Relaxed structures: ScBiAl2O6

A uniaxial stress strained ScBiAl2O6 along [1-100]. Positive strain is tensile. The atoms and the rest of the lattice relaxed, so that the only stress is the imposed one.

ScBiAl2O6 (R3), -1.6% uniaxial strain along [1-100], relaxed in PBE (VASP):
10
Lattice="-1.4876 -4.4653 -2.65 3.0058 -4.4774 0.0032 -1.4875 -4.4689 2.6561" pbc="T T T"
O -0.017 -6.136 -2.091
O -0.976 -8.325 -1.106
O 1.456 -8.331 -0.322
Bi 0.024 -13.207 0.02
Al 0.03 -9.628 0.006
Sc 0.011 -6.731 -0.001
Al 0.013 -2.883 0.004
O 1.802 -6.14 1.026
O -1.742 -6.125 1.084
O -0.427 -8.321 1.432

ScBiAl2O6 (R3), -0.8% uniaxial strain along [1-100], relaxed in PBE (VASP):
10
Lattice="-1.5046 -4.4602 -2.6432 3.0253 -4.4666 0.0016 -1.5046 -4.4621 2.6463" pbc="T T T"
O -0.025 -6.125 -2.086
O -0.993 -8.311 -1.102
O 1.457 -8.314 -0.324
Bi 0.013 -13.184 0.01
Al 0.015 -9.612 0.003
Sc 0.006 -6.719 0
Al 0.007 -2.88 0.002
O 1.811 -6.127 1.019
O -1.764 -6.119 1.077
O -0.436 -8.309 1.429

ScBiAl2O6 (R3), +0.8% uniaxial strain along [1-100], relaxed in PBE (VASP):
10
Lattice="-1.5402 -4.453 -2.6296 3.0627 -4.446 -0.0015 -1.5402 -4.4511 2.6265" pbc="T T T"
O -0.042 -6.104 -2.077
O -1.031 -8.287 -1.095
O 1.457 -8.283 -0.329
Bi -0.014 -13.145 -0.01
Al -0.017 -9.586 -0.003
Sc -0.007 -6.698 0
Al -0.007 -2.875 -0.002
O 1.827 -6.102 1.005
O -1.809 -6.11 1.063
O -0.456 -8.289 1.422

ScBiAl2O6 (R3), +1.6% uniaxial strain along [1-100], relaxed in PBE (VASP):
10
Lattice="-1.559 -4.4509 -2.6228 3.0805 -4.4361 -0.0029 -1.5588 -4.4473 2.6166" pbc="T T T"
O -0.051 -6.095 -2.072
O -1.052 -8.277 -1.092
O 1.455 -8.27 -0.332
Bi -0.031 -13.13 -0.02
Al -0.035 -9.576 -0.006
Sc -0.014 -6.689 0
Al -0.016 -2.874 -0.005
O 1.834 -6.091 0.999
O -1.832 -6.107 1.056
O -0.467 -8.281 1.419

ScBiAl2O6 (R3), +1.6% uniaxial strain along [1-100], other dimensions held, relaxed in PBE (VASP):
10
Lattice="-1.5465 -4.4561 -2.6364 3.093 -4.4561 0 -1.5465 -4.4561 2.6364" pbc="T T T"
O -0.037 -6.106 -2.079
O -1.032 -8.294 -1.093
O 1.476 -8.292 -0.332
Bi 0.005 -13.173 -0.008
Al -0.006 -9.601 0
Sc 0.004 -6.713 0.003
Al -0.004 -2.884 -0.002
O 1.849 -6.109 1.01
O -1.814 -6.115 1.068
O -0.442 -8.296 1.431
